Computed properties of ScPdCuNi3 (R3m)

This crystal was derived from ScPdNi4 (F-43m) by replacing 25% of the Ni by Cu in an ordered pattern.

Structure relaxed by r2SCAN in a DFT program. Relaxed separately: the hybrid HSE06, PBEsol and the machine-learned potential PET-OMat-S.

Computing times, on virtual CPUs of a shared AMD EPYC server
Method | k-points | One run
r2SCAN | 10×10×10 | 99 s on 1 CPU
PBEsol | 10×10×10 | 59 s on 1 CPU
HSE06 | 8×8×8 | 76 s on 6 CPUs
PET-OMat-S | n/a | under 1 s on 1 CPU
One run is the wall time to compute the 6-atom cell from scratch, at fixed geometry with those k-points, plus any analysis of its bands, orbitals and charges, which differs between methods.

The properties listed below are for a state with no moment on Ni. HSE06 tends to make a metal's bands too wide and its moments too large, so a GGA is often nearer to measurement. The density of states is a broadened average over interpolated bands, and can be 20% or more from the value at the Fermi level itself.

The crystal is trigonal (R3m). Its primitive cell in extended XYZ format, in Å:
6
Lattice="-2.3784 3.3636 2.3784 0 -0.015 4.778 2.3784 3.3636 2.3784" pbc="T T T"
Sc 0 6.718 4.77
Cu 0 2.516 5.956
Ni 1.187 4.199 4.762
Ni 0 2.52 3.575
Ni -1.187 4.199 4.762
Pd 0 5.033 7.153

Property | Method and value
Formation energy (eV/atom) | r2SCAN gives −0.353, HSE06 gives −0.325, PBEsol gives −0.380, PET-OMat-S gives −0.371
Volume per atom (Å³) | r2SCAN gives 12.77, HSE06 gives 12.91, PBEsol gives 12.59, PET-OMat-S gives 13.11
Bulk modulus (GPa) | PBEsol gives 179, PET-OMat-S gives 154
Density of states within 0.4 eV of E_F (states/eV per atom) | r2SCAN gives 1.10, HSE06 gives 0.56, PBEsol gives 1.18
Shear modulus (GPa) | PBEsol gives 82, PET-OMat-S gives 71
Debye temperature from elasticity (K) | PBEsol gives 441, PET-OMat-S gives 413

It has no band gap in r2SCAN, and the states at the Fermi level are mainly Ni d. It has none in HSE06 either.

At 0 K, r2SCAN finds no imaginary vibration at the zone centre. Its r2SCAN energy of mixing from ScPdNi4 and ScPdCu4 in the F-43m structure is +5 meV/atom.